Relaxed structures: KTaO3

In KTaO3, every K atom was replaced by Li or Na. Each began in the structure of KTaO3, and the atoms and the lattice relaxed within its symmetry.

KTaO3 (Cmmm), relaxed in HSE06 (our DFT code):
{"group": "Cmmm", "cell": {"a": 5.856, "b": 11.612, "c": 3.938}, "sites": [["K", "4i", 0, 0.1264, 0], ["O", "4f", 0.25, 0.25, 0.5], ["O", "4h", 0.2172, 0.5, 0.5], ["O", "4i", 0, 0.3594, 0], ["Ta", "4j", 0, 0.3674, 0.5]]}

KTaO3 (Cmmm), relaxed in AM05 (SIESTA):
{"group": "Cmmm", "cell": {"a": 5.832, "b": 11.617, "c": 3.943}, "sites": [["K", "4i", 0, 0.1282, 0], ["O", "4f", 0.25, 0.25, 0.5], ["O", "4h", 0.2201, 0.5, 0.5], ["O", "4i", 0, 0.3604, 0], ["Ta", "4j", 0, 0.3681, 0.5]]}

LiTaO3 (Cmmm), unstable to distortion according to a learned potential, relaxed in HSE06 (our DFT code):
{"group": "Cmmm", "cell": {"a": 5.641, "b": 11.593, "c": 3.912}, "sites": [["Li", "4i", 0, 0.1826, 0], ["O", "4f", 0.25, 0.25, 0.5], ["O", "4h", 0.2243, 0.5, 0.5], ["O", "4i", 0, 0.3509, 0], ["Ta", "4j", 0, 0.3711, 0.5]]}

LiTaO3 (Cmmm), unstable to distortion according to a learned potential, relaxed in PBEsol (our DFT code):
{"group": "Cmmm", "cell": {"a": 5.612, "b": 11.609, "c": 3.916}, "sites": [["Li", "4i", 0, 0.182, 0], ["O", "4f", 0.25, 0.25, 0.5], ["O", "4h", 0.2281, 0.5, 0.5], ["O", "4i", 0, 0.3521, 0], ["Ta", "4j", 0, 0.3717, 0.5]]}

LiTaO3 (Cmmm), unstable to distortion according to a learned potential, relaxed in r2SCAN (our DFT code):
{"group": "Cmmm", "cell": {"a": 5.634, "b": 11.605, "c": 3.917}, "sites": [["Li", "4i", 0, 0.1806, 0], ["O", "4f", 0.25, 0.25, 0.5], ["O", "4h", 0.2264, 0.5, 0.5], ["O", "4i", 0, 0.3514, 0], ["Ta", "4j", 0, 0.3711, 0.5]]}

LiTaO3 (Cmmm), unstable to distortion according to a learned potential, relaxed in AM05 (SIESTA):
{"group": "Cmmm", "cell": {"a": 5.609, "b": 11.601, "c": 3.916}, "sites": [["Li", "4i", 0, 0.1785, 0], ["O", "4f", 0.25, 0.25, 0.5], ["O", "4h", 0.2286, 0.5, 0.5], ["O", "4i", 0, 0.3531, 0], ["Ta", "4j", 0, 0.3717, 0.5]]}

NaTaO3 (Cmmm), unstable to distortion according to a learned potential, relaxed in HSE06 (our DFT code):
{"group": "Cmmm", "cell": {"a": 5.682, "b": 11.544, "c": 3.912}, "sites": [["Na", "4i", 0, 0.1417, 0], ["O", "4f", 0.25, 0.25, 0.5], ["O", "4h", 0.227, 0.5, 0.5], ["O", "4i", 0, 0.3573, 0], ["Ta", "4j", 0, 0.3687, 0.5]]}

NaTaO3 (Cmmm), unstable to distortion according to a learned potential, relaxed in PBEsol (our DFT code):
{"group": "Cmmm", "cell": {"a": 5.657, "b": 11.558, "c": 3.918}, "sites": [["Na", "4i", 0, 0.1423, 0], ["O", "4f", 0.25, 0.25, 0.5], ["O", "4h", 0.2303, 0.5, 0.5], ["O", "4i", 0, 0.3584, 0], ["Ta", "4j", 0, 0.3694, 0.5]]}

NaTaO3 (Cmmm), unstable to distortion according to a learned potential, relaxed in r2SCAN (our DFT code):
{"group": "Cmmm", "cell": {"a": 5.658, "b": 11.564, "c": 3.916}, "sites": [["Na", "4i", 0, 0.1418, 0], ["O", "4f", 0.25, 0.25, 0.5], ["O", "4h", 0.2298, 0.5, 0.5], ["O", "4i", 0, 0.358, 0], ["Ta", "4j", 0, 0.3691, 0.5]]}

NaTaO3 (Cmmm), unstable to distortion according to a learned potential, relaxed in AM05 (SIESTA):
{"group": "Cmmm", "cell": {"a": 5.667, "b": 11.555, "c": 3.919}, "sites": [["Na", "4i", 0, 0.1412, 0], ["O", "4f", 0.25, 0.25, 0.5], ["O", "4h", 0.2298, 0.5, 0.5], ["O", "4i", 0, 0.359, 0], ["Ta", "4j", 0, 0.3694, 0.5]]}
